Relaxed structures: CaNiSn

In CaNiSn, every Ni atom was replaced by Co, Cu, Pd or Pt. Each began in the structure of CaNiSn, and the atoms and the lattice relaxed within its symmetry.

CaNiSn (P4/nmm), relaxed in vdW-DF3-opt2 (Quantum ESPRESSO):
{"group": "P4/nmm", "origin": 2, "cell": {"a": 4.428, "c": 6.735}, "sites": [["Ca", "2c", 0.25, 0.25, 0.69], ["Ni", "2a", 0.25, 0.75, 0], ["Sn", "2c", 0.25, 0.25, 0.1979]]}

CaNiSn (P4/nmm), relaxed in LDA (VASP):
{"group": "P4/nmm", "origin": 2, "cell": {"a": 4.357, "c": 6.665}, "sites": [["Ca", "2c", 0.25, 0.25, 0.6891], ["Ni", "2a", 0.25, 0.75, 0], ["Sn", "2c", 0.25, 0.25, 0.1948]]}

CaNiSn (P4/nmm), relaxed in r2SCAN+rVV10 (our DFT code):
{"group": "P4/nmm", "origin": 2, "cell": {"a": 4.423, "c": 6.77}, "sites": [["Ca", "2c", 0.25, 0.25, 0.6886], ["Ni", "2a", 0.25, 0.75, 0], ["Sn", "2c", 0.25, 0.25, 0.1932]]}

CaNiSn (P4/nmm), relaxed in HISS (our DFT code):
{"group": "P4/nmm", "origin": 2, "cell": {"a": 4.494, "c": 6.729}, "sites": [["Ca", "2c", 0.25, 0.25, 0.6863], ["Ni", "2a", 0.25, 0.75, 0], ["Sn", "2c", 0.25, 0.25, 0.1786]]}

CaCoSn (P4/nmm), spin-polarized, relaxed in r2SCAN (our DFT code):
{"group": "P4/nmm", "origin": 2, "cell": {"a": 4.539, "c": 6.745}, "sites": [["Ca", "2c", 0.25, 0.25, 0.6906], ["Co", "2a", 0.25, 0.75, 0], ["Sn", "2c", 0.25, 0.25, 0.1958]]}

CaCoSn (P4/nmm), spin-polarized, relaxed in LDA (VASP):
{"group": "P4/nmm", "origin": 2, "cell": {"a": 4.301, "c": 6.727}, "sites": [["Ca", "2c", 0.25, 0.25, 0.6919], ["Co", "2a", 0.25, 0.75, 0], ["Sn", "2c", 0.25, 0.25, 0.1961]]}

CaCoSn (P4/nmm), spin-polarized, relaxed in r2SCAN+rVV10 (our DFT code):
{"group": "P4/nmm", "origin": 2, "cell": {"a": 4.516, "c": 6.707}, "sites": [["Ca", "2c", 0.25, 0.25, 0.6897], ["Co", "2a", 0.25, 0.75, 0], ["Sn", "2c", 0.25, 0.25, 0.1963]]}

CaCoSn (P4/nmm), spin-polarized, relaxed in HISS (our DFT code):
{"group": "P4/nmm", "origin": 2, "cell": {"a": 4.596, "c": 6.878}, "sites": [["Ca", "2c", 0.25, 0.25, 0.6889], ["Co", "2a", 0.25, 0.75, 0], ["Sn", "2c", 0.25, 0.25, 0.2042]]}

CaCoSn (P4/nmm), spin-polarized, relaxed in HSE06 (our DFT code):
{"group": "P4/nmm", "origin": 2, "cell": {"a": 4.598, "c": 6.83}, "sites": [["Ca", "2c", 0.25, 0.25, 0.6889], ["Co", "2a", 0.25, 0.75, 0], ["Sn", "2c", 0.25, 0.25, 0.2019]]}

CaCuSn (P4/nmm), relaxed in LDA (VASP):
{"group": "P4/nmm", "origin": 2, "cell": {"a": 4.395, "c": 6.769}, "sites": [["Ca", "2c", 0.25, 0.25, 0.6901], ["Cu", "2a", 0.25, 0.75, 0], ["Sn", "2c", 0.25, 0.25, 0.2099]]}

CaPdSn (P4/nmm), relaxed in PBEsol (our DFT code):
{"group": "P4/nmm", "origin": 2, "cell": {"a": 4.566, "c": 6.843}, "sites": [["Ca", "2c", 0.25, 0.25, 0.6894], ["Pd", "2a", 0.25, 0.75, 0], ["Sn", "2c", 0.25, 0.25, 0.21]]}

CaPdSn (P4/nmm), relaxed in LDA (VASP):
{"group": "P4/nmm", "origin": 2, "cell": {"a": 4.514, "c": 6.773}, "sites": [["Ca", "2c", 0.25, 0.25, 0.6899], ["Pd", "2a", 0.25, 0.75, 0], ["Sn", "2c", 0.25, 0.25, 0.2122]]}

CaPdSn (P4/nmm), relaxed in r2SCAN+rVV10 (our DFT code):
{"group": "P4/nmm", "origin": 2, "cell": {"a": 4.592, "c": 6.854}, "sites": [["Ca", "2c", 0.25, 0.25, 0.6897], ["Pd", "2a", 0.25, 0.75, 0], ["Sn", "2c", 0.25, 0.25, 0.2092]]}

CaPdSn (P4/nmm), relaxed in HISS (our DFT code):
{"group": "P4/nmm", "origin": 2, "cell": {"a": 4.668, "c": 6.834}, "sites": [["Ca", "2c", 0.25, 0.25, 0.6891], ["Pd", "2a", 0.25, 0.75, 0], ["Sn", "2c", 0.25, 0.25, 0.1994]]}

CaPdSn (P4/nmm), relaxed in HSE06 (our DFT code):
{"group": "P4/nmm", "origin": 2, "cell": {"a": 4.636, "c": 6.892}, "sites": [["Ca", "2c", 0.25, 0.25, 0.6882], ["Pd", "2a", 0.25, 0.75, 0], ["Sn", "2c", 0.25, 0.25, 0.2041]]}

CaPtSn (P4/nmm), unstable to distortion according to a learned potential, relaxed in PBEsol (our DFT code):
{"group": "P4/nmm", "origin": 2, "cell": {"a": 4.565, "c": 6.84}, "sites": [["Ca", "2c", 0.25, 0.25, 0.6959], ["Pt", "2a", 0.25, 0.75, 0], ["Sn", "2c", 0.25, 0.25, 0.216]]}

CaPtSn (P4/nmm), unstable to distortion according to a learned potential, relaxed in vdW-DF3-opt2 (Quantum ESPRESSO):
{"group": "P4/nmm", "origin": 2, "cell": {"a": 4.597, "c": 6.821}, "sites": [["Ca", "2c", 0.25, 0.25, 0.6984], ["Pt", "2a", 0.25, 0.75, 0], ["Sn", "2c", 0.25, 0.25, 0.2202]]}

CaPtSn (P4/nmm), unstable to distortion according to a learned potential, relaxed in LDA (VASP):
{"group": "P4/nmm", "origin": 2, "cell": {"a": 4.508, "c": 6.796}, "sites": [["Ca", "2c", 0.25, 0.25, 0.6963], ["Pt", "2a", 0.25, 0.75, 0], ["Sn", "2c", 0.25, 0.25, 0.2203]]}

CaPtSn (P4/nmm), unstable to distortion according to a learned potential, relaxed in r2SCAN+rVV10 (our DFT code):
{"group": "P4/nmm", "origin": 2, "cell": {"a": 4.592, "c": 6.839}, "sites": [["Ca", "2c", 0.25, 0.25, 0.6958], ["Pt", "2a", 0.25, 0.75, 0], ["Sn", "2c", 0.25, 0.25, 0.2139]]}

CaPtSn (P4/nmm), unstable to distortion according to a learned potential, relaxed in HISS (our DFT code):
{"group": "P4/nmm", "origin": 2, "cell": {"a": 4.626, "c": 6.872}, "sites": [["Ca", "2c", 0.25, 0.25, 0.694], ["Pt", "2a", 0.25, 0.75, 0], ["Sn", "2c", 0.25, 0.25, 0.2064]]}

CaPtSn (P4/nmm), unstable to distortion according to a learned potential, relaxed in HSE06 (our DFT code):
{"group": "P4/nmm", "origin": 2, "cell": {"a": 4.627, "c": 6.88}, "sites": [["Ca", "2c", 0.25, 0.25, 0.6943], ["Pt", "2a", 0.25, 0.75, 0], ["Sn", "2c", 0.25, 0.25, 0.2089]]}

CaPdSn (P4/nmm), held on the lattice of CaNiSn, relaxed in r2SCAN (our DFT code):
{"group": "P4/nmm", "origin": 2, "cell": {"a": 4.445, "c": 6.801}, "sites": [["Ca", "2c", 0.25, 0.25, 0.6844], ["Pd", "2a", 0.25, 0.75, 0], ["Sn", "2c", 0.25, 0.25, 0.2193]]}

CaPdSn (P4/nmm), held on the lattice of CaNiSn, relaxed in PBEsol (our DFT code):
{"group": "P4/nmm", "origin": 2, "cell": {"a": 4.403, "c": 6.75}, "sites": [["Ca", "2c", 0.25, 0.25, 0.684], ["Pd", "2a", 0.25, 0.75, 0], ["Sn", "2c", 0.25, 0.25, 0.2223]]}

CaPdSn (P4/nmm), held on the lattice of CaNiSn, relaxed in LDA (VASP):
{"group": "P4/nmm", "origin": 2, "cell": {"a": 4.357, "c": 6.665}, "sites": [["Ca", "2c", 0.25, 0.25, 0.6849], ["Pd", "2a", 0.25, 0.75, 0], ["Sn", "2c", 0.25, 0.25, 0.2247]]}

CaPdSn (P4/nmm), held on the lattice of CaNiSn, relaxed in r2SCAN+rVV10 (our DFT code):
{"group": "P4/nmm", "origin": 2, "cell": {"a": 4.423, "c": 6.77}, "sites": [["Ca", "2c", 0.25, 0.25, 0.684], ["Pd", "2a", 0.25, 0.75, 0], ["Sn", "2c", 0.25, 0.25, 0.2208]]}

CaPdSn (P4/nmm), held on the lattice of CaNiSn, relaxed in HISS (our DFT code):
{"group": "P4/nmm", "origin": 2, "cell": {"a": 4.495, "c": 6.728}, "sites": [["Ca", "2c", 0.25, 0.25, 0.6838], ["Pd", "2a", 0.25, 0.75, 0], ["Sn", "2c", 0.25, 0.25, 0.2129]]}

CaPdSn (P4/nmm), held on the lattice of CaNiSn, relaxed in HSE06 (our DFT code):
{"group": "P4/nmm", "origin": 2, "cell": {"a": 4.497, "c": 6.742}, "sites": [["Ca", "2c", 0.25, 0.25, 0.6838], ["Pd", "2a", 0.25, 0.75, 0], ["Sn", "2c", 0.25, 0.25, 0.2143]]}
